Relaxed structures: CsKNa2Te2

In CsKNa2Te2, a fraction x of the Te atoms was replaced by Se. Every composition used one cell of 12 atoms with 4 of these sites, and the atoms and the lattice relaxed.

Cs2K2Na4Te3Se (Pm), relaxed in HSE06 (VASP):
{"group": "Pm", "cell": {"a": 9.851, "b": 5.102, "c": 9.88, "beta": 117.54}, "sites": [["Cs", "1a", 0.4984, 0, 0.5023], ["Cs", "1b", 0.0826, 0.5, 0.3898], ["K", "1a", 0.0033, 0, 0.9918], ["K", "1b", 0.6019, 0.5, 0.9185], ["Na", "1a", 0.434, 0, 0.0813], ["Na", "1a", 0.92, 0, 0.5689], ["Na", "1b", 0.1761, 0.5, 0.8263], ["Na", "1b", 0.6752, 0.5, 0.3215], ["Se", "1a", 0.7695, 0, 0.2239], ["Te", "1a", 0.2849, 0, 0.7277], ["Te", "1b", 0.313, 0.5, 0.1746], ["Te", "1b", 0.8218, 0.5, 0.6926]]}

Cs2K2Na4Te3Se (Pm), relaxed in PBEsol (VASP):
{"group": "Pm", "cell": {"a": 9.735, "b": 5.04, "c": 9.783, "beta": 117.66}, "sites": [["Cs", "1a", 0.4974, 0, 0.5013], ["Cs", "1b", 0.0845, 0.5, 0.3912], ["K", "1a", 0, 0, 0.9953], ["K", "1b", 0.6026, 0.5, 0.917], ["Na", "1a", 0.4339, 0, 0.0807], ["Na", "1a", 0.9203, 0, 0.5695], ["Na", "1b", 0.1755, 0.5, 0.8265], ["Na", "1b", 0.6761, 0.5, 0.3209], ["Se", "1a", 0.7729, 0, 0.2215], ["Te", "1a", 0.2867, 0, 0.7263], ["Te", "1b", 0.3116, 0.5, 0.176], ["Te", "1b", 0.8194, 0.5, 0.6931]]}

Cs2K2Na4Te3Se (Pm), relaxed in r2SCAN (VASP):
{"group": "Pm", "cell": {"a": 9.805, "b": 5.108, "c": 9.85, "beta": 117.23}, "sites": [["Cs", "1a", 0.4977, 0, 0.5013], ["Cs", "1b", "1/12", 0.5, 0.3908], ["K", "1a", 0.0022, 0, 0.9926], ["K", "1b", 0.6018, 0.5, 0.9188], ["Na", "1a", 0.4345, 0, 0.0813], ["Na", "1a", 0.92, 0, 0.5683], ["Na", "1b", 0.1763, 0.5, 0.8268], ["Na", "1b", 0.6749, 0.5, 0.3212], ["Se", "1a", 0.7693, 0, 0.2237], ["Te", "1a", 0.2846, 0, 0.7293], ["Te", "1b", 0.3138, 0.5, 0.1732], ["Te", "1b", 0.8223, 0.5, 0.6918]]}

CsKNa2TeSe (Pm), relaxed in PBEsol (VASP):
{"group": "Pm", "cell": {"a": 9.562, "b": 4.973, "c": 9.585, "beta": 117.35}, "sites": [["Cs", "1a", 0.4893, 0, 0.5092], ["Cs", "1b", 0.0921, 0.5, 0.4019], ["K", "1a", 0.9981, 0, 0.9993], ["K", "1b", 0.5999, 0.5, 0.9156], ["Na", "1a", 0.4285, 0, 0.0678], ["Na", "1a", 0.9291, 0, 0.5741], ["Na", "1b", 0.1815, 0.5, 0.8198], ["Na", "1b", 0.6764, 0.5, 0.321], ["Se", "1a", 0.279, 0, 0.7273], ["Se", "1a", 0.7756, 0, 0.2154], ["Te", "1b", 0.3118, 0.5, 0.1746], ["Te", "1b", 0.8193, 0.5, 0.6933]]}

CsKNa2TeSe (Pm), relaxed in r2SCAN (VASP):
{"group": "Pm", "cell": {"a": 9.621, "b": 5.028, "c": 9.645, "beta": 116.92}, "sites": [["Cs", "1a", 0.4889, 0, 0.5095], ["Cs", "1b", 0.0923, 0.5, 0.4024], ["K", "1a", 0.9994, 0, 0.9975], ["K", "1b", 0.5988, 0.5, 0.9174], ["Na", "1a", 0.4285, 0, 0.0678], ["Na", "1a", 0.9289, 0, 0.5726], ["Na", "1b", 0.1813, 0.5, 0.82], ["Na", "1b", 0.6773, 0.5, 0.3214], ["Se", "1a", 0.2764, 0, 0.7305], ["Se", "1a", 0.773, 0, 0.2164], ["Te", "1b", 0.3145, 0.5, 0.172], ["Te", "1b", 0.8214, 0.5, 0.6918]]}

Cs2K2Na4TeSe3 (Pm), relaxed in PBEsol (VASP):
{"group": "Pm", "cell": {"a": 9.447, "b": 4.888, "c": 9.477, "beta": 117.58}, "sites": [["Cs", "1a", 0.5037, 0, 0.4994], ["Cs", "1b", 0.0927, 0.5, 0.3844], ["K", "1a", 0.9966, 0, 0.9908], ["K", "1b", 0.6058, 0.5, 0.9138], ["Na", "1a", 0.4259, 0, 0.0866], ["Na", "1a", 0.9168, 0, 0.5746], ["Na", "1b", 0.1685, 0.5, 0.8348], ["Na", "1b", 0.6724, 0.5, 0.3242], ["Se", "1a", 0.773, 0, 0.2178], ["Se", "1b", 0.317, 0.5, 0.1759], ["Se", "1b", 0.8215, 0.5, 0.6899], ["Te", "1a", 0.287, 0, 0.727]]}

Cs2K2Na4TeSe3 (Pm), relaxed in r2SCAN (VASP):
{"group": "Pm", "cell": {"a": 9.51, "b": 4.937, "c": 9.53, "beta": 117.23}, "sites": [["Cs", "1a", 0.5039, 0, 0.4993], ["Cs", "1b", 0.0926, 0.5, 0.383], ["K", "1a", 0.9995, 0, 0.989], ["K", "1b", 0.6047, 0.5, 0.9165], ["Na", "1a", 0.4267, 0, 0.0866], ["Na", "1a", 0.9149, 0, 0.5736], ["Na", "1b", 0.1675, 0.5, 0.8338], ["Na", "1b", 0.6728, 0.5, 0.3263], ["Se", "1a", 0.7702, 0, 0.2202], ["Se", "1b", 0.3199, 0.5, 0.1725], ["Se", "1b", 0.824, 0.5, 0.6894], ["Te", "1a", 0.2841, 0, 0.729]]}

CsKNa2Se2 (P21/m), relaxed in PBEsol (VASP):
{"group": "P2_1/m", "cell": {"a": 9.253, "b": 4.824, "c": 9.275, "beta": 117.15}, "sites": [["Cs", "2e", 0.198, 0.75, 0.0544], ["K", "2e", 0.3005, 0.25, 0.4571], ["Na", "2e", 0.124, 0.75, 0.6241], ["Na", "2e", 0.374, 0.25, 0.8733], ["Se", "2e", 0.0177, 0.25, 0.7224], ["Se", "2e", 0.4774, 0.75, 0.7619]]}

CsKNa2Se2 (P21/m), relaxed in r2SCAN (VASP):
{"group": "P2_1/m", "cell": {"a": 9.295, "b": 4.873, "c": 9.314, "beta": 116.65}, "sites": [["Cs", "2e", 0.1989, 0.75, 0.0543], ["K", "2e", 0.2996, 0.25, 0.4587], ["Na", "2e", 0.1223, 0.75, 0.6231], ["Na", "2e", 0.373, 0.25, 0.8723], ["Se", "2e", 0.0197, 0.25, 0.7195], ["Se", "2e", 0.4739, 0.75, 0.763]]}
